Relaxed structures: NiTa2

A uniaxial stress strained NiTa2 along [001]. Positive strain is tensile. The atoms and the rest of the lattice relaxed, so that the only stress is the imposed one.

NiTa2 (Fm-3m), -1.6% uniaxial strain along [001], relaxed in PBEsol (GPAW):
{"group": "I4/mmm", "cell": {"a": 4.186, "c": 5.791}, "sites": [["Ni", "2a", 0, 0, 0], ["Ta", "4d", 0, 0.5, 0.25]]}

NiTa2 (Fm-3m), -0.8% uniaxial strain along [001], relaxed in PBEsol (GPAW):
{"group": "I4/mmm", "cell": {"a": 4.174, "c": 5.839}, "sites": [["Ni", "2a", 0, 0, 0], ["Ta", "4d", 0, 0.5, 0.25]]}

NiTa2 (Fm-3m), +0.8% uniaxial strain along [001], relaxed in PBEsol (GPAW):
{"group": "I4/mmm", "cell": {"a": 4.15, "c": 5.933}, "sites": [["Ni", "2a", 0, 0, 0], ["Ta", "4d", 0, 0.5, 0.25]]}

NiTa2 (Fm-3m), +1.6% uniaxial strain along [001], relaxed in PBEsol (GPAW):
{"group": "I4/mmm", "cell": {"a": 4.138, "c": 5.98}, "sites": [["Ni", "2a", 0, 0, 0], ["Ta", "4d", 0, 0.5, 0.25]]}

NiTa2 (Fm-3m), +1.6% uniaxial strain along [001], other dimensions held, relaxed in PBEsol (GPAW):
{"group": "I4/mmm", "cell": {"a": 4.162, "c": 5.98}, "sites": [["Ni", "2a", 0, 0, 0], ["Ta", "4d", 0, 0.5, 0.25]]}
